Computed properties of CdTlGaSe2Te2 (C2)

This crystal was modelled from CdInGaSe2Te2 (C2) by replacing In by Tl.

We optimised the atoms and lattice with plane-wave r2SCAN in our DFT code, keeping the symmetry. We then ran the hybrid HSE06 (our DFT code) and the hybrid r2SCAN50+SOC (our DFT code) on the result. For comparison we relaxed it with PBEsol (our DFT code).

Computing times, on virtual CPUs of a shared AMD EPYC server
Method | k-points | One run
r2SCAN (our DFT code) | 5×5×6 | 2.3 min on 1 CPU
PBEsol (our DFT code) | 5×5×6 | 88 s on 1 CPU
mBJ (VASP) | 5×5×6 | not given
OFR2 (VASP) | 5×5×6 | not given
HSE06 (our DFT code) | 3×3×3 | 83 s on 1 CPU
r2SCAN50+SOC (our DFT code) | 3×3×3 | 7.9 min on 6 CPUs
One run is the wall time to compute the 7-atom cell from scratch, at fixed geometry with those k-points, plus any analysis of its bands, orbitals and charges, which differs between methods.

r2SCAN50 is a global hybrid on r2SCAN. r2SCAN50 typically makes a semiconductor's gap 2.2 eV too wide.

Property | Method and value
Band gap (eV) | r2SCAN gives 0.81, HSE06 gives 1.18, PBEsol gives 0.41, r2SCAN50+SOC gives 3.05
Formation energy (eV/atom) | r2SCAN gives −0.464, PBEsol gives −0.321
Volume per atom (Å³) | r2SCAN gives 32.06, PBEsol gives 30.66
Bulk modulus (GPa) | PBEsol gives 28
Harmonic-mean hole mass (m_e) | r2SCAN gives 0.24, PBEsol gives 0.13
Shear modulus (GPa) | PBEsol gives 14
Debye temperature from elasticity (K) | PBEsol gives 161
Highest TO phonon at Γ (cm⁻¹) | r2SCAN gives 239, PBEsol gives 238

In r2SCAN the gap is direct; the valence edge is mainly Te p and Se p.

At 0 K, r2SCAN finds no imaginary vibration at the zone centre.

{"space_group": "C2 (No. 5)", "abc_angstrom": [8.623, 11.504, 6.199], "angles": [90, 133.11, 90], "sites": [["Ga", "2b", 0, 0.2635, 0.5], ["Se", "4c", 0.2632, 0.8607, 0.0239], ["Cd", "2a", 0, 0.9962, 0], ["Tl", "2a", 0, 0.5053, 0], ["Te", "4c", 0.2595, 0.1507, 0.4891]]}

Tl has 2 Se at 2.72 and 2 Te at 2.85 Å; Cd has 2 Se at 2.67 and 2 Te at 2.84 Å; Ga has 2 Se at 2.43 and 2 Te at 2.63 Å.